V5InBC (Imm2)

V5InBC was modelled from V5AlC2 (Immm) by replacing Al by In, then replacing 50% of the C by B in an ordered pattern.

The DFT code relaxed the cell in r2SCAN, with the DFT code's soft PAW datasets, plane waves to 500 eV, Gaussian smearing of 0.1 eV. A copy was also relaxed with the hybrid HSE06 and PBEsol.

Computing times, on virtual CPUs of a shared AMD EPYC server
Method | k-points | One run
r2SCAN | 12×12×12 | 2.8 min on 1 CPU
PBEsol | 12×12×12 | 1.8 min on 1 CPU
r2SCAN+D3(BJ) | 12×12×12 | 2.1 min on 2 CPUs
HSE06 | 10×10×10 | 73 s on 12 CPUs
One run is the wall time to compute the 8-atom cell from scratch, at fixed geometry with those k-points, plus any analysis of its bands, orbitals and charges, which differs between methods.

The formation energy's elemental references include diamond-cubic C. HSE06 tends to make a metal's bands too wide and its moments too large, so a GGA is often nearer to measurement. The density of states is a broadened average over interpolated bands, and can be 20% or more from the value at the Fermi level itself.

Property | Method and value
Formation energy (eV/atom) | r2SCAN gives −0.310, HSE06 gives −0.359, PBEsol gives −0.264
Volume per atom (Å³) | r2SCAN gives 12.41, HSE06 gives 12.22, PBEsol gives 12.16
Bulk modulus (GPa) | r2SCAN gives 195, PBEsol gives 199
Density of states within 0.4 eV of E_F (states/eV per atom) | r2SCAN gives 0.54, HSE06 gives 0.35, PBEsol gives 0.64

It has no band gap in r2SCAN, and the states at the Fermi level are mainly V d. It has none in HSE06 either.

At 0 K, PBEsol finds no imaginary vibration at the zone centre. Its r2SCAN energy of mixing from V5InC2 and V5InB2 in the Immm structure is −8 meV/atom.

The crystal is orthorhombic (Imm2). Its primitive cell in POSCAR format:
V5InBC
1.0
-3.1771 0 0
0 5.5737 0
1.5885 -2.7869 -5.6045
B C In V
1 1 1 5
Direct
0.8023 0.8023 0.6046
0.1964 0.1964 0.3928
0.0015 0.5015 0.003
0.0009 0.0009 0.0018
0.6554 0.9282 0.3107
0.3441 0.0855 0.6882
0.6554 0.3825 0.3107
0.3441 0.6027 0.6882